Relaxed structures: K2TlInO4

In K2TlInO4, every Tl atom was replaced by Al, Sc or Ga. Each began in the structure of K2TlInO4, and the atoms and the lattice relaxed within its symmetry.

K2TlInO4 (P2/m), relaxed in LDA (CP2K):
{"group": "P2/m", "cell": {"a": 5.824, "b": 3.357, "c": 6.261, "beta": 108.0}, "sites": [["In", "1g", 0.5, 0, 0.5], ["K", "1a", 0, 0, 0], ["K", "1e", 0.5, 0.5, 0], ["O", "2m", 0.2438, 0, 0.6972], ["O", "2n", 0.279, 0.5, 0.3067], ["Tl", "1f", 0, 0.5, 0.5]]}

K2AlInO4 (P2/m), relaxed in PBEsol (our DFT code):
{"group": "P2/m", "cell": {"a": 5.445, "b": 3.134, "c": 6.273, "beta": 106.61}, "sites": [["Al", "1f", 0, 0.5, 0.5], ["In", "1g", 0.5, 0, 0.5], ["K", "1a", 0, 0, 0], ["K", "1e", 0.5, 0.5, 0], ["O", "2m", 0.2036, 0, 0.6742], ["O", "2n", 0.2435, 0.5, 0.3224]]}

K2AlInO4 (P2/m), relaxed in LDA (CP2K):
{"group": "P2/m", "cell": {"a": 5.404, "b": 3.107, "c": 6.18, "beta": 106.65}, "sites": [["Al", "1f", 0, 0.5, 0.5], ["In", "1g", 0.5, 0, 0.5], ["K", "1a", 0, 0, 0], ["K", "1e", 0.5, 0.5, 0], ["O", "2m", 0.2033, 0, 0.6755], ["O", "2n", 0.2419, 0.5, 0.3206]]}

K2ScInO4 (P2/m), relaxed in LDA (CP2K):
{"group": "P2/m", "cell": {"a": 5.593, "b": 3.22, "c": 6.276, "beta": 107.59}, "sites": [["In", "1g", 0.5, 0, 0.5], ["K", "1a", 0, 0, 0], ["K", "1e", 0.5, 0.5, 0], ["O", "2m", 0.216, 0, 0.6845], ["O", "2n", 0.2626, 0.5, 0.3123], ["Sc", "1f", 0, 0.5, 0.5]]}

K2GaInO4 (P2/m), relaxed in PBEsol (our DFT code):
{"group": "P2/m", "cell": {"a": 5.515, "b": 3.194, "c": 6.288, "beta": 106.87}, "sites": [["Ga", "1f", 0, 0.5, 0.5], ["In", "1g", 0.5, 0, 0.5], ["K", "1a", 0, 0, 0], ["K", "1e", 0.5, 0.5, 0], ["O", "2m", 0.2119, 0, 0.6788], ["O", "2n", 0.2527, 0.5, 0.3182]]}

K2GaInO4 (P2/m), relaxed in r2SCAN+D3(BJ)-ATM (our DFT code):
{"group": "P2/m", "cell": {"a": 5.493, "b": 3.18, "c": 6.307, "beta": 106.74}, "sites": [["Ga", "1f", 0, 0.5, 0.5], ["In", "1g", 0.5, 0, 0.5], ["K", "1a", 0, 0, 0], ["K", "1e", 0.5, 0.5, 0], ["O", "2m", 0.2113, 0, 0.6774], ["O", "2n", 0.2529, 0.5, 0.3197]]}

K2GaInO4 (P2/m), relaxed in LDA (CP2K):
{"group": "P2/m", "cell": {"a": 5.479, "b": 3.17, "c": 6.195, "beta": 107.01}, "sites": [["Ga", "1f", 0, 0.5, 0.5], ["In", "1g", 0.5, 0, 0.5], ["K", "1a", 0, 0, 0], ["K", "1e", 0.5, 0.5, 0], ["O", "2m", 0.2121, 0, 0.6805], ["O", "2n", 0.2517, 0.5, 0.3161]]}

K2ScInO4 (P2/m), held on the lattice of K2TlInO4, relaxed in r2SCAN (our DFT code):
{"group": "P2/m", "cell": {"a": 5.861, "b": 3.375, "c": 6.409, "beta": 107.69}, "sites": [["In", "1g", 0.5, 0, 0.5], ["K", "1a", 0, 0, 0], ["K", "1e", 0.5, 0.5, 0], ["O", "2m", 0.2157, 0, 0.6775], ["O", "2n", 0.2684, 0.5, 0.3216], ["Sc", "1f", 0, 0.5, 0.5]]}

K2ScInO4 (P2/m), held on the lattice of K2TlInO4, relaxed in PBEsol (our DFT code):
{"group": "P2/m", "cell": {"a": 5.858, "b": 3.375, "c": 6.367, "beta": 107.81}, "sites": [["In", "1g", 0.5, 0, 0.5], ["K", "1a", 0, 0, 0], ["K", "1e", 0.5, 0.5, 0], ["O", "2m", 0.2142, 0, 0.6784], ["O", "2n", 0.2671, 0.5, 0.3206], ["Sc", "1f", 0, 0.5, 0.5]]}

K2ScInO4 (P2/m), held on the lattice of K2TlInO4, relaxed in LDA (CP2K):
{"group": "P2/m", "cell": {"a": 5.824, "b": 3.357, "c": 6.261, "beta": 108.0}, "sites": [["In", "1g", 0.5, 0, 0.5], ["K", "1a", 0, 0, 0], ["K", "1e", 0.5, 0.5, 0], ["O", "2m", 0.2138, 0, 0.6797], ["O", "2n", 0.2656, 0.5, 0.319], ["Sc", "1f", 0, 0.5, 0.5]]}
